Relaxed structures: VHfTaC3

One point defect at a time was put into VHfTaC3: V vacancy (site 1 of 2); Ta-on-V antisite (site 2 of 2); Hf vacancy (site 1 of 2). The perfect cell has 48 atoms. Its lattice was held, and the atoms relaxed.

VHfTaC3 (P3m1), relaxed in r2SCAN:
{"group": "P3m1", "cell": {"a": 3.143, "c": 15.178}, "sites": [["C", "1a", 0, 0, 0.2479], ["C", "1a", 0, 0, 0.7483], ["C", "1b", "1/3", "2/3", 0.4303], ["C", "1b", "1/3", "2/3", 0.8988], ["C", "1c", "2/3", "1/3", 0.0786], ["C", "1c", "2/3", "1/3", 0.5965], ["Hf", "1a", 0, 0, 0.9865], ["Hf", "1c", "2/3", "1/3", 0.338], ["Ta", "1a", 0, 0, 0.5154], ["Ta", "1b", "1/3", "2/3", 0.164], ["V", "1b", "1/3", "2/3", 0.6757], ["V", "1c", "2/3", "1/3", 0.8199]]}

VHfTaC3 (P3m1), relaxed in PBEsol:
{"group": "P3m1", "cell": {"a": 3.122, "c": 15.087}, "sites": [["C", "1a", 0, 0, 0.2479], ["C", "1a", 0, 0, 0.7483], ["C", "1b", "1/3", "2/3", 0.4305], ["C", "1b", "1/3", "2/3", 0.8979], ["C", "1c", "2/3", "1/3", 0.0782], ["C", "1c", "2/3", "1/3", 0.5978], ["Hf", "1a", 0, 0, 0.9864], ["Hf", "1c", "2/3", "1/3", 0.3382], ["Ta", "1a", 0, 0, 0.5155], ["Ta", "1b", "1/3", "2/3", 0.1638], ["V", "1b", "1/3", "2/3", 0.6755], ["V", "1c", "2/3", "1/3", 0.82]]}

A neutral V vacancy (site 1 of 2) in VHfTaC3 (P3m1), 48-atom cell, relaxed in r2SCAN:
{"group": "P3m1", "cell": {"a": 6.285, "c": 15.178}, "sites": [["C", "1a", 0, 0, 0.4021], ["C", "1a", 0, 0, 0.9221], ["C", "1b", "1/3", "2/3", 0.252], ["C", "1b", "1/3", "2/3", 0.7525], ["C", "1c", "2/3", "1/3", 0.1017], ["C", "1c", "2/3", "1/3", 0.5698], ["C", "3d", 0.1672, 0.3344, 0.5696], ["C", "3d", 0.1745, 0.349, 0.1014], ["C", "3d", 0.3332, 0.1666, 0.7526], ["C", "3d", 0.3412, 0.1706, 0.2532], ["C", "3d", 0.5007, 0.0014, 0.403], ["C", "3d", 0.5008, 0.0015, 0.9213], ["Hf", "1a", 0, 0, 0.6624], ["Hf", "1b", "1/3", "2/3", 0.0091], ["Hf", "3d", 0.0002, 0.5001, 0.6616], ["Hf", "3d", 0.3305, 0.1652, 0.0182], ["Ta", "1b", "1/3", "2/3", 0.4808], ["Ta", "1c", "2/3", "1/3", 0.838], ["Ta", "3d", 0.1662, 0.3324, 0.837], ["Ta", "3d", 0.3317, 0.1658, 0.4851], ["V", "1c", "2/3", "1/3", 0.3264], ["V", "3d", 0.0102, 0.5051, 0.1771], ["V", "3d", 0.1544, 0.3087, 0.3209]]}

A neutral V vacancy (site 1 of 2) in VHfTaC3 (P3m1), 48-atom cell, relaxed in PBEsol:
{"group": "P3m1", "cell": {"a": 6.245, "c": 15.087}, "sites": [["C", "1a", 0, 0, 0.401], ["C", "1a", 0, 0, 0.9226], ["C", "1b", "1/3", "2/3", 0.2529], ["C", "1b", "1/3", "2/3", 0.7525], ["C", "1c", "2/3", "1/3", 0.1028], ["C", "1c", "2/3", "1/3", 0.5694], ["C", "3d", 0.1673, 0.3345, 0.5693], ["C", "3d", 0.1738, 0.3476, 0.103], ["C", "3d", 0.3334, 0.1667, 0.7526], ["C", "3d", 0.3382, 0.1691, 0.2516], ["C", "3d", 0.5006, 0.0012, 0.9221], ["C", "3d", 0.5008, 0.0016, 0.4011], ["Hf", "1a", 0, 0, 0.6621], ["Hf", "1b", "1/3", "2/3", 0.0101], ["Hf", "3d", 0.0002, 0.5001, 0.6614], ["Hf", "3d", 0.3308, 0.1654, 0.0181], ["Ta", "1b", "1/3", "2/3", 0.4807], ["Ta", "1c", "2/3", "1/3", 0.8381], ["Ta", "3d", 0.1663, 0.3325, 0.8373], ["Ta", "3d", 0.332, 0.166, 0.4847], ["V", "1c", "2/3", "1/3", 0.3268], ["V", "3d", 0.0069, 0.5034, 0.1778], ["V", "3d", 0.1561, 0.3122, 0.3215]]}

A neutral Ta-on-V antisite (site 2 of 2) in VHfTaC3 (P3m1), 48-atom cell, relaxed in r2SCAN:
{"group": "P3m1", "cell": {"a": 6.285, "c": 15.178}, "sites": [["C", "1a", 0, 0, 0.1004], ["C", "1a", 0, 0, 0.5716], ["C", "1b", "1/3", "2/3", 0.405], ["C", "1b", "1/3", "2/3", 0.9211], ["C", "1c", "2/3", "1/3", 0.2502], ["C", "1c", "2/3", "1/3", 0.7526], ["C", "3d", 0.0012, 0.5006, 0.5715], ["C", "3d", 0.1667, 0.3335, 0.7527], ["C", "3d", 0.1715, 0.3429, 0.25], ["C", "3d", 0.3322, 0.1661, 0.9206], ["C", "3d", 0.3365, 0.1683, 0.4055], ["C", "3d", 0.5023, 0.0046, 0.0993], ["Hf", "1b", "1/3", "2/3", 0.6629], ["Hf", "1c", "2/3", "1/3", 0.008], ["Hf", "3d", 0.1666, 0.3332, 0.0131], ["Hf", "3d", 0.3333, 0.1666, 0.663], ["Ta", "1a", 0, 0, 0.3217], ["Ta", "1a", 0, 0, 0.8367], ["Ta", "1c", "2/3", "1/3", 0.4879], ["Ta", "3d", 0.0008, 0.5004, 0.8359], ["Ta", "3d", 0.1674, 0.3347, 0.4877], ["V", "1b", "1/3", "2/3", 0.1836], ["V", "3d", 0.3545, 0.1772, 0.1746], ["V", "3d", 0.5091, 0.0181, 0.3254]]}

A neutral Ta-on-V antisite (site 2 of 2) in VHfTaC3 (P3m1), 48-atom cell, relaxed in PBEsol:
{"group": "P3m1", "cell": {"a": 6.245, "c": 15.087}, "sites": [["C", "1a", 0, 0, 0.1019], ["C", "1a", 0, 0, 0.5714], ["C", "1b", "1/3", "2/3", 0.403], ["C", "1b", "1/3", "2/3", 0.9215], ["C", "1c", "2/3", "1/3", 0.2502], ["C", "1c", "2/3", "1/3", 0.7526], ["C", "3d", 0.0013, 0.5006, 0.5714], ["C", "3d", 0.1667, 0.3335, 0.7527], ["C", "3d", 0.1716, 0.3432, 0.2496], ["C", "3d", 0.3323, 0.1661, 0.921], ["C", "3d", 0.3373, 0.1686, 0.4048], ["C", "3d", 0.5017, 0.0034, 0.1], ["Hf", "1b", "1/3", "2/3", 0.6627], ["Hf", "1c", "2/3", "1/3", 0.009], ["Hf", "3d", 0.1666, 0.3331, 0.0132], ["Hf", "3d", 0.3333, 0.1666, 0.6629], ["Ta", "1a", 0, 0, 0.322], ["Ta", "1a", 0, 0, 0.8368], ["Ta", "1c", "2/3", "1/3", 0.488], ["Ta", "3d", 0.0006, 0.5003, 0.8361], ["Ta", "3d", 0.1672, 0.3345, 0.4875], ["V", "1b", "1/3", "2/3", 0.1818], ["V", "3d", 0.3529, 0.1765, 0.1752], ["V", "3d", 0.5085, 0.0169, 0.3254]]}

A neutral Hf vacancy (site 1 of 2) in VHfTaC3 (P3m1), 48-atom cell, relaxed in r2SCAN:
{"group": "P3m1", "cell": {"a": 6.285, "c": 15.178}, "sites": [["C", "1a", 0, 0, 0.2487], ["C", "1a", 0, 0, 0.7528], ["C", "1b", "1/3", "2/3", 0.1], ["C", "1b", "1/3", "2/3", 0.5705], ["C", "1c", "2/3", "1/3", 0.4033], ["C", "1c", "2/3", "1/3", 0.9225], ["C", "3d", 0.1664, 0.3329, 0.4028], ["C", "3d", 0.1695, 0.339, 0.9166], ["C", "3d", 0.3312, 0.1656, 0.103], ["C", "3d", 0.3341, 0.167, 0.5705], ["C", "3d", 0.5005, 0.0009, 0.2528], ["C", "3d", 0.5005, 0.0011, 0.7515], ["Hf", "1c", "2/3", "1/3", 0.6616], ["Hf", "3d", 0.1668, 0.3337, 0.662], ["Hf", "3d", 0.5002, 0.0005, 0.0142], ["Ta", "1a", 0, 0, 0.4883], ["Ta", "1b", "1/3", "2/3", 0.8366], ["Ta", "3d", 0.0012, 0.5006, 0.4835], ["Ta", "3d", 0.3277, 0.1638, 0.8406], ["V", "1b", "1/3", "2/3", 0.3186], ["V", "1c", "2/3", "1/3", 0.1924], ["V", "3d", 0.1542, 0.3084, 0.1719], ["V", "3d", 0.3066, 0.1533, 0.3277]]}

A neutral Hf vacancy (site 1 of 2) in VHfTaC3 (P3m1), 48-atom cell, relaxed in PBEsol:
{"group": "P3m1", "cell": {"a": 6.245, "c": 15.087}, "sites": [["C", "1a", 0, 0, 0.4012], ["C", "1a", 0, 0, 0.9229], ["C", "1b", "1/3", "2/3", 0.2487], ["C", "1b", "1/3", "2/3", 0.7528], ["C", "1c", "2/3", "1/3", 0.1018], ["C", "1c", "2/3", "1/3", 0.5702], ["C", "3d", 0.1662, 0.3323, 0.5702], ["C", "3d", 0.168, 0.336, 0.1032], ["C", "3d", 0.3326, 0.1663, 0.2525], ["C", "3d", 0.3326, 0.1663, 0.7519], ["C", "3d", 0.5, 0, 0.4017], ["C", "3d", 0.502, 0.0041, 0.918], ["Hf", "1a", 0, 0, 0.6615], ["Hf", "3d", 0.3331, 0.1666, 0.0143], ["Hf", "3d", 0.5001, 0.0002, 0.6618], ["Ta", "1b", "1/3", "2/3", 0.4874], ["Ta", "1c", "2/3", "1/3", 0.8366], ["Ta", "3d", 0.169, 0.3381, 0.8405], ["Ta", "3d", 0.3344, 0.1672, 0.4834], ["V", "1a", 0, 0, 0.1908], ["V", "1c", "2/3", "1/3", 0.3197], ["V", "3d", 0.0223, 0.5111, 0.1729], ["V", "3d", 0.1791, 0.3582, 0.3272]]}
